Crystal record: LiH4BiO4 (P2/m)

LiH4BiO4 was built from CuH4BiO4 (P2/m; itself made from H2NiO2 by substitution) by replacing Cu by Li.

We optimised the atoms and lattice with plane-wave PBE+D3(BJ) in VASP, keeping the symmetry.

Computing times, on virtual CPUs of a shared server
Method | k-points | One run
PBE+D3(BJ) (VASP) | 8×9×6 | 3.4 min on 1 CPU
One run is the wall time to compute the 10-atom cell from scratch, at fixed geometry with those k-points, plus any analysis of its bands, orbitals and charges, which differs between methods.

A machine-learned potential finds that this structure, once disturbed, distorts and gains at least 66 meV per atom. Spin-orbit coupling is left out of the properties listed below, though the crystal holds Bi.

Property | PBE+D3(BJ)
Band gap (eV) | 1.68
Formation energy (eV/atom) | −1.206
Volume per atom (Å³) | 9.82
Harmonic-mean electron mass (m_e) | 0.710
Harmonic-mean hole mass (m_e) | 1.13

In PBE+D3(BJ) the gap is indirect; the valence edge is mainly O p; the conduction edge is mainly Bi p and O p.

data_LiH4BiO4
_symmetry_space_group_name_H-M 'P2/m'
_symmetry_Int_Tables_number 10
_cell_length_a 4.654
_cell_length_b 3.625
_cell_length_c 5.824
_cell_angle_alpha 90
_cell_angle_beta 91.38
_cell_angle_gamma 90
loop_
_atom_site_label
_atom_site_fract_x
_atom_site_fract_y
_atom_site_fract_z
H1 0.5517 0 0.2855
H2 0.4573 0.5 0.1545
O1 0.2385 0 0.696
O2 0.2477 0.5 0.1571
Li1 0 0 0
Bi1 0 0.5 0.5

Li has 6 O at 2.11 to 2.32 Å; Bi has 6 O at 2.33 to 2.40 Å.